Trigonal Fe3Pd4Ni2Si3 from first principles

This crystal was built from Fe3Co4Ni2Si3 (P-3m1; itself made from Co2FeSi by substitution) by replacing Co by Pd.

The geometry is from PBE (420 eV cutoff) under symmetry constraints. Values from the machine-learned potential MACE-MPA-0 follow a separate relaxation.

Computing times, on virtual CPUs of a shared Intel Xeon (Granite Rapids) server
Method | k-points | One run
PBE | 9×9×3 | 2.4 min on 2 CPUs
MACE-MPA-0 | n/a | under 1 s on 1 CPU
One run is the wall time to compute the 12-atom cell from scratch, at fixed geometry with those k-points, plus any analysis of its bands, orbitals and charges, which differs between methods.

A machine-learned potential finds that this structure, once disturbed, distorts and gains at least 67 meV per atom. The density of states is a broadened average over interpolated bands, and can be 20% or more from the value at the Fermi level itself. Bulk Fe3Pd4Ni2Si3 was computed with parallel spins. At its relaxed geometry under PBE, one antiparallel start ends within 15 meV per magnetic atom, so the true order is left open. A review of the runs doubts the density of states, as the average over energy may be far from the value at the Fermi level itself, and can even change the other way.

Trigonal, P-3m1 (No. 164), with a = 4.181 Å, c = 10.370 Å
Si 2d (2/3, 1/3, 0.1484), 1b (0, 0, 1/2)
Fe 1a (0, 0, 0), 2d (1/3, 2/3, 0.3930)
Pd 2c (0, 0, 0.2606), 2d (1/3, 2/3, 0.1131)
Ni 2d (2/3, 1/3, 0.3788)

At 0 K, MACE-MPA-0 finds a vibration that is very soft or unstable.

Method | Formation energy (eV/atom) | Spin moment per atom (μB) | Volume per atom (Å³) | Density of states within 0.4 eV of E_F (states/eV per atom)
PBE | −0.258 | 0.81 | 13.08 | 0.84
MACE-MPA-0 | −0.248 | n/a | 13.00 | n/a

It has no band gap in PBE.